Relaxed structures: HfZrVTe6

A uniaxial stress strained HfZrVTe6 along [1-100]. Positive strain is tensile. The atoms and the rest of the lattice relaxed, so that the only stress is the imposed one.

HfZrVTe6 (P3m1), spin-polarized, unstable to distortion according to a learned potential, relaxed in PBE+D3(BJ) (GPAW):
{"group": "P3m1", "cell": {"a": 3.79, "c": 19.268}, "sites": [["Hf", "1a", 0, 0, 0.3285], ["Te", "1b", "1/3", "2/3", 0.083], ["Te", "1b", "1/3", "2/3", 0.4238], ["Te", "1b", "1/3", "2/3", 0.7685], ["Te", "1c", "2/3", "1/3", 0.2331], ["Te", "1c", "2/3", "1/3", 0.5754], ["Te", "1c", "2/3", "1/3", 0.9162], ["V", "1a", 0, 0, 0.9997], ["Zr", "1a", 0, 0, 0.6718]]}

HfZrVTe6 (P3m1), +1.5% uniaxial strain along [1-100], spin-polarized, relaxed in PBE+D3(BJ) (GPAW):
{"group": "Cm", "cell": {"a": 6.663, "b": 3.772, "c": 19.21, "beta": 90.4}, "sites": [["Hf", "2a", 0.4998, 0.5, 0.6715], ["Te", "2a", 0.1665, 0.5, 0.5764], ["Te", "2a", 0.1668, 0.5, 0.2317], ["Te", "2a", 0.1669, 0.5, 0.9172], ["Te", "2a", 0.3332, 0, 0.0836], ["Te", "2a", 0.3332, 0, 0.7667], ["Te", "2a", 0.3334, 0, 0.4244], ["V", "2a", 0, 0, 0.0003], ["Zr", "2a", 0.0001, 0, 0.3282]]}

HfZrVTe6 (P3m1), +3% uniaxial strain along [1-100], spin-polarized, relaxed in PBE+D3(BJ) (GPAW):
{"group": "Cm", "cell": {"a": 6.761, "b": 3.761, "c": 19.14, "beta": 90.72}, "sites": [["Hf", "2a", 0.4999, 0.5, 0.6716], ["Te", "2a", 0.1667, 0.5, 0.2317], ["Te", "2a", 0.1668, 0.5, 0.5768], ["Te", "2a", 0.1673, 0.5, 0.9175], ["Te", "2a", 0.333, 0, 0.4241], ["Te", "2a", 0.333, 0, 0.0833], ["Te", "2a", 0.3331, 0, 0.7667], ["V", "2a", 0.0001, 0, 0.0003], ["Zr", "2a", 0.5, 0.5, 0.328]]}

HfZrVTe6 (P3m1), +4.5% uniaxial strain along [1-100], spin-polarized, relaxed in PBE+D3(BJ) (GPAW):
{"group": "Cm", "cell": {"a": 6.86, "b": 3.753, "c": 19.061, "beta": 91.02}, "sites": [["Hf", "2a", 0.0001, 0, 0.6718], ["Te", "2a", 0.1666, 0.5, 0.2316], ["Te", "2a", 0.1672, 0.5, 0.5772], ["Te", "2a", 0.1678, 0.5, 0.9179], ["Te", "2a", 0.3325, 0, 0.4236], ["Te", "2a", 0.3328, 0, 0.0829], ["Te", "2a", 0.3332, 0, 0.7667], ["V", "2a", 0.0002, 0, 0.0003], ["Zr", "2a", 0.4998, 0.5, 0.3278]]}

HfZrVTe6 (P3m1), +4.5% uniaxial strain along [1-100], other dimensions held, spin-polarized, relaxed in PBE+D3(BJ) (GPAW):
{"group": "Cm", "cell": {"a": 6.86, "b": 3.79, "c": 19.268, "beta": 90.0}, "sites": [["Hf", "2a", 0.5, 0.5, 0.6719], ["Te", "2a", 0.1698, 0.5, 0.2327], ["Te", "2a", 0.1704, 0.5, 0.5784], ["Te", "2a", 0.1706, 0.5, 0.9189], ["Te", "2a", 0.329, 0, 0.4223], ["Te", "2a", 0.3297, 0, 0.7655], ["Te", "2a", 0.3304, 0, 0.0821], ["V", "2a", 0.0005, 0, 0.0005], ["Zr", "2a", 0.4995, 0.5, 0.3277]]}
